Magnetic moments of Cr4Os2B (Fd-3m)

The starting structure is that of Nb4Co2C (Fd-3m), with Nb replaced by Cr, C replaced by B, and Co replaced by Os.

VASP relaxed the atoms and the lattice in PBE, with PBE PAW potentials (B, Cr_pv, Os), a 520 eV cutoff, Gaussian smearing of 0.1 eV and 4×4×4 k-points along the computed cell's own vectors. The spins are collinear and spin–orbit coupling is left out, so no moment has an orbital part. An atom's moment is the part within a sphere round it, so the atoms' moments needn't add up to the cell's.

Computing times, on virtual CPUs of a shared server
Method | k-points | Work | Runs | Total CPU time
PBE (VASP) | 4×4×4 | 1 cell of 28 atoms, relaxed | 4 | 2.4 h
A total includes any relaxation, mostly from another method's geometry, and further runs for band edges, spin states, other properties or references, whose cells and meshes can differ.

The PBE formation energy is against the pure elements, each relaxed by the same method, and has no fitted corrections. In a test on known compounds, such values lay typically 0.05 eV per atom from measured enthalpies, and over 0.18 in one case of ten.

The crystal is cubic (Fd-3m). Its 28-atom cell in fractional coordinates:
a, b, c = 7.836, 7.836, 7.836 Å; α, β, γ = 60°, 60°, 60°
B 0.125 0.625 0.625
B 0.625 0.125 0.625
B 0.625 0.625 0.125
B 0.625 0.625 0.625
Cr 0.625 0.125 0.125
Cr 0.125 0.625 0.125
Cr 0.125 0.125 0.625
Cr 0.125 0.125 0.125
Cr 0.3117 0.3117 0.6883
Cr 0.6883 0.6883 0.3117
Cr 0.3117 0.6883 0.3117
Cr 0.6883 0.3117 0.6883
Cr 0.6883 0.3117 0.3117
Cr 0.3117 0.6883 0.6883
Cr 0.9383 0.9383 0.5617
Cr 0.5617 0.5617 0.9383
Cr 0.9383 0.5617 0.9383
Cr 0.5617 0.9383 0.5617
Cr 0.5617 0.9383 0.9383
Cr 0.9383 0.5617 0.5617
Os 0.2662 0.9113 0.9113
Os 0.9113 0.2662 0.9113
Os 0.9113 0.9113 0.2662
Os 0.9113 0.9113 0.9113
Os 0.9838 0.3387 0.3387
Os 0.3387 0.9838 0.3387
Os 0.3387 0.3387 0.9838
Os 0.3387 0.3387 0.3387

Spin moments in μB, in the same order of atoms:
PBE: 0.00 0.00 0.00 0.00 0.00 0.00 0.00 0.00 0.00 0.00 0.00 0.00 0.00 0.00 0.00 0.00 0.00 0.00 0.00 0.00 0.00 0.00 0.00 0.00 0.00 0.00 0.00 0.00

Net spin moment of the 28-atom cell: PBE gives 0.00 μB
Formation energy: PBE gives 0.175 eV/atom
Volume: PBE gives 12.15 Å³ per atom

In PBE the state given has no atom with a moment of 0.1 μB or more, and no gap or one of under 0.1 eV. Its spins started with sizes of 3 μB on Cr. The crystal was relaxed from a start with parallel spins. No antiparallel start was tried, and one might keep its moments. The relaxation kept the symmetry of the atoms and their starting spins. Any distortions of under 0.02 Å were then averaged out.

As the formation energy is positive, the crystal is unstable against its elements in this method.